Relaxed structures: Co5Al

One point defect at a time was put into Co5Al: Co vacancy (next to 3 Al and 9 Co); Co vacancy (next to 2 Al and 10 Co). The perfect cell has 36 atoms. Its lattice was held, and the atoms relaxed.

Co5Al (P-62m), spin-polarized, relaxed in r2SCAN:
{"group": "P-62m", "cell": {"a": 4.326, "c": 4.109}, "sites": [["Al", "1a", 0, 0, 0], ["Co", "2c", "1/3", "2/3", 0], ["Co", "3g", 0, 0.6662, 0.5]]}

A neutral Co vacancy (next to 3 Al and 9 Co) in Co5Al (P-62m), 36-atom cell, spin-polarized, relaxed in r2SCAN:
{"group": "P-6", "cell": {"a": 7.493, "c": 8.217}, "sites": [["Al", "3j", 0.0421, 0.6717, 0], ["Al", "3k", 0.0064, 0.668, 0.5], ["Co", "1a", 0, 0, 0], ["Co", "1b", 0, 0, 0.5], ["Co", "1d", "1/3", "2/3", 0.5], ["Co", "1e", "2/3", "1/3", 0], ["Co", "1f", "2/3", "1/3", 0.5], ["Co", "3j", 0.3406, 0.0287, 0], ["Co", "3k", 0.3341, 0.0062, 0.5], ["Co", "6l", 0.1085, 0.8878, 0.2485], ["Co", "6l", 0.1112, 0.539, 0.2515], ["Co", "6l", 0.4442, 0.233, 0.2491]]}

A neutral Co vacancy (next to 3 Al and 9 Co) in Co5Al (P-62m), 36-atom cell, spin-polarized, relaxed in PBEsol:
{"group": "P-6", "cell": {"a": 7.446, "c": 8.056}, "sites": [["Al", "3j", 0.0333, 0.6696, 0], ["Al", "3k", 0.0062, 0.6673, 0.5], ["Co", "1a", 0, 0, 0], ["Co", "1b", 0, 0, 0.5], ["Co", "1d", "1/3", "2/3", 0.5], ["Co", "1e", "2/3", "1/3", 0], ["Co", "1f", "2/3", "1/3", 0.5], ["Co", "3j", 0.3365, 0.0218, 0], ["Co", "3k", 0.333, 0.0058, 0.5], ["Co", "6l", 0.1073, 0.2201, 0.2486], ["Co", "6l", 0.1133, 0.5437, 0.252], ["Co", "6l", 0.4457, 0.2285, 0.2488]]}

A neutral Co vacancy (next to 2 Al and 10 Co) in Co5Al (P-62m), 36-atom cell, spin-polarized, relaxed in r2SCAN:
{"group": "Amm2", "cell": {"a": 8.217, "b": 7.493, "c": 12.978}, "sites": [["Al", "4c", 0.228, 0, 0.9935], ["Al", "4c", 0.2418, 0, 0.3375], ["Al", "4c", 0.2463, 0, 0.6619], ["Co", "2a", 0, 0, 0.2268], ["Co", "2a", 0, 0, 0.545], ["Co", "2b", 0.5, 0, 0.2242], ["Co", "2b", 0.5, 0, 0.5541], ["Co", "2b", 0.5, 0, 0.8904], ["Co", "4d", 0, 0.1576, 0.7291], ["Co", "4d", 0, 0.1779, 0.0695], ["Co", "4d", 0, 0.1887, 0.3911], ["Co", "4e", 0.5, 0.1621, 0.0547], ["Co", "4e", 0.5, 0.1655, 0.7206], ["Co", "4e", 0.5, 0.1656, 0.3878], ["Co", "8f", 0.2527, 0.1626, 0.1665], ["Co", "8f", 0.2531, 0.1722, 0.4991], ["Co", "8f", 0.2542, 0.1652, 0.8297]]}

A neutral Co vacancy (next to 2 Al and 10 Co) in Co5Al (P-62m), 36-atom cell, spin-polarized, relaxed in PBEsol:
{"group": "Amm2", "cell": {"a": 8.056, "b": 7.446, "c": 12.896}, "sites": [["Al", "4c", 0.221, 0, 0.9941], ["Al", "4c", 0.2429, 0, 0.3351], ["Al", "4c", 0.2462, 0, 0.6632], ["Co", "2a", 0, 0, 0.2233], ["Co", "2a", 0, 0, 0.5484], ["Co", "2b", 0.5, 0, 0.2226], ["Co", "2b", 0.5, 0, 0.5532], ["Co", "2b", 0.5, 0, 0.89], ["Co", "4d", 0, 0.1635, 0.7287], ["Co", "4d", 0, 0.1802, 0.0673], ["Co", "4d", 0, 0.1853, 0.3925], ["Co", "4e", 0.5, 0.1624, 0.0548], ["Co", "4e", 0.5, 0.1674, 0.7214], ["Co", "4e", 0.5, 0.1679, 0.3884], ["Co", "8f", 0.2522, 0.1702, 0.4988], ["Co", "8f", 0.2522, 0.1646, 0.1663], ["Co", "8f", 0.2534, 0.1649, 0.8311]]}
